Relaxed structures: WMo3Se8

In WMo3Se8, one W atom in 4 was replaced by Sc or Sb. All runs used one cell of 48 atoms, in which the atoms and the lattice relaxed.

WMo3Se8 (P-6m2), relaxed in r2SCAN+D3(BJ)-ATM:
{"group": "P-6m2", "cell": {"a": 3.305, "c": 26.347}, "sites": [["Mo", "1b", 0, 0, 0.5], ["Mo", "2h", "1/3", "2/3", 0.2503], ["Se", "2g", 0, 0, 0.1875], ["Se", "2g", 0, 0, 0.3132], ["Se", "2h", "1/3", "2/3", 0.0631], ["Se", "2h", "1/3", "2/3", 0.4372], ["W", "1a", 0, 0, 0]]}

WMo3Se8 (P-6m2), relaxed in HSE06+D3(BJ):
{"group": "P-6m2", "cell": {"a": 3.233, "c": 24.99}, "sites": [["Mo", "1b", 0, 0, 0.5], ["Mo", "2h", "1/3", "2/3", 0.2502], ["Se", "2g", 0, 0, 0.1841], ["Se", "2g", 0, 0, 0.3164], ["Se", "2h", "1/3", "2/3", 0.0668], ["Se", "2h", "1/3", "2/3", 0.4338], ["W", "1a", 0, 0, 0]]}

Sc substituting for W in WMo3Se8 (P-6m2), 1 in 4, spin-polarized, relaxed in r2SCAN+D3(BJ):
{"group": "P-6m2", "cell": {"a": 6.651, "c": 25.936}, "sites": [["Mo", "1a", 0, 0, 0], ["Mo", "2i", "2/3", "1/3", 0.2498], ["Mo", "3j", 0, 0.5, 0], ["Mo", "6n", 0.1667, 0.3335, 0.2498], ["Sc", "1b", 0, 0, 0.5], ["Se", "2g", 0, 0, 0.1863], ["Se", "2g", 0, 0, 0.3132], ["Se", "2i", "2/3", "1/3", 0.0635], ["Se", "2i", "2/3", "1/3", 0.4397], ["Se", "6n", "1/6", 0.3333, 0.0635], ["Se", "6n", 0.1696, 0.3392, 0.4338], ["Se", "6n", 0.5, 0, 0.3134], ["Se", "6n", 0.5, 0, 0.1863], ["W", "3k", 0.0208, 0.5104, 0.5]]}

Sc substituting for W in WMo3Se8 (P-6m2), 1 in 4, spin-polarized, relaxed in rVV10 (doubtful):
{"group": "P-6m2", "cell": {"a": 6.758, "c": 26.149}, "sites": [["Mo", "1a", 0, 0, 0], ["Mo", "2i", "2/3", "1/3", 0.2496], ["Mo", "3j", 0, 0.5, 0], ["Mo", "6n", 0.1667, 0.3334, 0.2496], ["Sc", "1b", 0, 0, 0.5], ["Se", "2g", 0, 0, 0.1854], ["Se", "2g", 0, 0, 0.3137], ["Se", "2i", "2/3", "1/3", 0.0642], ["Se", "2i", "2/3", "1/3", 0.4389], ["Se", "6n", 0.1667, 0.3333, 0.0642], ["Se", "6n", 0.1693, 0.3385, 0.4332], ["Se", "6n", 0.5, 0, 0.1854], ["Se", "6n", 0.5, 0, 0.3139], ["W", "3k", 0.0192, 0.5096, 0.5]]}

Sb substituting for W in WMo3Se8 (P-6m2), 1 in 4, spin-polarized, relaxed in r2SCAN+D3(BJ):
{"group": "P-6m2", "cell": {"a": 6.692, "c": 25.874}, "sites": [["Mo", "1a", 0, 0, 0], ["Mo", "2i", "2/3", "1/3", 0.25], ["Mo", "3j", 0, 0.5, 0], ["Mo", "6n", 0.1667, 0.3334, 0.25], ["Sb", "1b", 0, 0, 0.5], ["Se", "2g", 0, 0, 0.1866], ["Se", "2g", 0, 0, 0.3133], ["Se", "2i", "2/3", "1/3", 0.0634], ["Se", "2i", "2/3", "1/3", 0.4381], ["Se", "6n", 0.1667, 0.3333, 0.0634], ["Se", "6n", 0.1756, 0.3512, 0.4341], ["Se", "6n", 0.5, 0, 0.1866], ["Se", "6n", 0.5, 0, 0.3134], ["W", "3k", 0.0087, 0.5044, 0.5]]}

Sb substituting for W in WMo3Se8 (P-6m2), 1 in 4, spin-polarized, relaxed in rVV10:
{"group": "P-6m2", "cell": {"a": 6.807, "c": 26.088}, "sites": [["Mo", "1a", 0, 0, 0], ["Mo", "2i", "2/3", "1/3", 0.2496], ["Mo", "3j", 0, 0.5, 0], ["Mo", "6n", 0.1667, 0.3334, 0.2497], ["Sb", "1b", 0, 0, 0.5], ["Se", "2g", 0, 0, 0.1856], ["Se", "2g", 0, 0, 0.3137], ["Se", "2i", "2/3", "1/3", 0.0641], ["Se", "2i", "2/3", "1/3", 0.4376], ["Se", "6n", 0, 0.5, 0.1856], ["Se", "6n", "1/6", 0.3333, 0.0641], ["Se", "6n", 0.1764, 0.3528, 0.433], ["Se", "6n", 0.5001, 0.0002, 0.3137], ["W", "3k", 0.0104, 0.5052, 0.5]]}

Sb substituting for W in WMo3Se8 (P-6m2), 1 in 4, spin-polarized, relaxed in r2SCAN+D3(BJ)-ATM:
{"group": "P-6m2", "cell": {"a": 6.702, "c": 26.136}, "sites": [["Mo", "1a", 0, 0, 0], ["Mo", "2i", "2/3", "1/3", 0.2501], ["Mo", "3j", 0, 0.5, 0], ["Mo", "6n", 0.1667, 0.3334, 0.2501], ["Sb", "1b", 0, 0, 0.5], ["Se", "2g", 0, 0, 0.1873], ["Se", "2g", 0, 0, 0.3128], ["Se", "2i", "2/3", "1/3", 0.0628], ["Se", "2i", "2/3", "1/3", 0.4387], ["Se", "6n", 0.1667, 0.3333, 0.0628], ["Se", "6n", 0.1756, 0.3513, 0.4348], ["Se", "6n", 0.5, 0, 0.3129], ["Se", "6n", 0.5, 0, 0.1873], ["W", "3k", 0.0087, 0.5044, 0.5]]}
